Relaxed structures: YN

One point defect at a time was put into YN: N vacancy; Y vacancy. The perfect cell has 48 atoms. Its lattice was held, and the atoms relaxed.

YN (P63/mmc), relaxed in r2SCAN+D3(BJ)-ATM:
{"group": "P6_3/mmc", "cell": {"a": 4.009, "c": 4.895}, "sites": [["N", "2c", "1/3", "2/3", 0.25], ["Y", "2d", "1/3", "2/3", 0.75]]}

A neutral N vacancy in YN (P63/mmc), 48-atom cell, relaxed in r2SCAN:
{"group": "R32", "cell": {"a": 13.921, "c": 14.714}, "sites": [["N", "6c", 0, 0, 0.1674], ["N", "9d", 0, 0.3336, 0], ["N", "9d", 0, 0.8334, 0], ["N", "9e", 0, 0.4997, 0.5], ["N", "18f", 0, 0.5009, 0.1666], ["N", "18f", 0, 0.8346, 0.3349], ["Y", "3a", 0, 0, 0], ["Y", "6c", 0, 0, 0.3264], ["Y", "9d", 0, 0.4997, 0], ["Y", "9e", 0, 0.3329, 0.5], ["Y", "9e", 0, 0.8277, 0.5], ["Y", "18f", 0.0003, 0.8325, 0.8347], ["Y", "18f", 0.0005, 0.4998, 0.3338]]}

A neutral N vacancy in YN (P63/mmc), 48-atom cell, relaxed in PBEsol:
{"group": "R32", "cell": {"a": 13.82, "c": 14.597}, "sites": [["N", "6c", 0, 0, 0.1675], ["N", "9d", 0, 0.3336, 0], ["N", "9d", 0, 0.8335, 0], ["N", "9e", 0, 0.4997, 0.5], ["N", "18f", 0, 0.8347, 0.3349], ["N", "18f", 0.0002, 0.5009, 0.1666], ["Y", "3a", 0, 0, 0], ["Y", "6c", 0, 0, 0.3266], ["Y", "9d", 0, 0.4998, 0], ["Y", "9e", 0, 0.3328, 0.5], ["Y", "9e", 0, 0.8281, 0.5], ["Y", "18f", 0.0002, 0.8325, 0.8347], ["Y", "18f", 0.0005, 0.4998, 0.3338]]}

A neutral N vacancy in YN (P63/mmc), 48-atom cell, relaxed in r2SCAN+D3(BJ)-ATM:
{"group": "R32", "cell": {"a": 13.887, "c": 14.685}, "sites": [["N", "6c", 0, 0, 0.1673], ["N", "9d", 0, 0.3336, 0], ["N", "9d", 0, 0.8334, 0], ["N", "9e", 0, 0.4998, 0.5], ["N", "18f", 0, 0.8347, 0.3349], ["N", "18f", 0.0001, 0.501, 0.1666], ["Y", "3a", 0, 0, 0], ["Y", "6c", 0, 0, 0.3265], ["Y", "9d", 0, 0.4997, 0], ["Y", "9e", 0, 0.3329, 0.5], ["Y", "9e", 0, 0.8281, 0.5], ["Y", "18f", 0.0003, 0.8325, 0.8347], ["Y", "18f", 0.0005, 0.4998, 0.3338]]}

A neutral Y vacancy in YN (P63/mmc), 48-atom cell, spin-polarized, relaxed in r2SCAN:
{"group": "R32", "cell": {"a": 13.921, "c": 14.714}, "sites": [["N", "3a", 0, 0, 0], ["N", "6c", 0, 0, 0.3198], ["N", "9d", 0, 0.4986, 0], ["N", "9e", 0, 0.3362, 0.5], ["N", "9e", 0, 0.811, 0.5], ["N", "18f", 0.0009, 0.5001, 0.333], ["N", "18f", 0.0013, 0.8348, 0.8357], ["Y", "6c", 0, 0, 0.1666], ["Y", "9d", 0, 0.3323, 0], ["Y", "9d", 0, 0.8319, 0], ["Y", "9e", 0, 0.5025, 0.5], ["Y", "18f", 0.0008, 0.8385, 0.6576], ["Y", "18f", 0.0063, 0.5029, 0.8352]]}

A neutral Y vacancy in YN (P63/mmc), 48-atom cell, spin-polarized, relaxed in PBEsol (doubtful):
{"group": "R32", "cell": {"a": 13.82, "c": 14.597}, "sites": [["N", "3a", 0, 0, 0], ["N", "6c", 0, 0, 0.3204], ["N", "9d", 0, 0.4986, 0], ["N", "9e", 0, 0.3366, 0.5], ["N", "9e", 0, 0.8101, 0.5], ["N", "18f", 0.0007, 0.4999, 0.3331], ["N", "18f", 0.0019, 0.8355, 0.8359], ["Y", "6c", 0, 0, 0.167], ["Y", "9d", 0, 0.3323, 0], ["Y", "9d", 0, 0.8326, 0], ["Y", "9e", 0, 0.5026, 0.5], ["Y", "18f", 0.0009, 0.8388, 0.6564], ["Y", "18f", 0.0068, 0.5039, 0.8354]]}

A neutral Y vacancy in YN (P63/mmc), 48-atom cell, spin-polarized, relaxed in r2SCAN+D3(BJ)-ATM:
{"group": "R32", "cell": {"a": 13.887, "c": 14.685}, "sites": [["N", "3a", 0, 0, 0], ["N", "6c", 0, 0, 0.3201], ["N", "9d", 0, 0.4985, 0], ["N", "9e", 0, 0.3363, 0.5], ["N", "9e", 0, 0.8116, 0.5], ["N", "18f", 0.0008, 0.5001, 0.333], ["N", "18f", 0.0013, 0.8347, 0.8355], ["Y", "6c", 0, 0, 0.1666], ["Y", "9d", 0, 0.3323, 0], ["Y", "9d", 0, 0.8322, 0], ["Y", "9e", 0, 0.5026, 0.5], ["Y", "18f", 0.0007, 0.8386, 0.6577], ["Y", "18f", 0.0062, 0.5028, 0.8352]]}
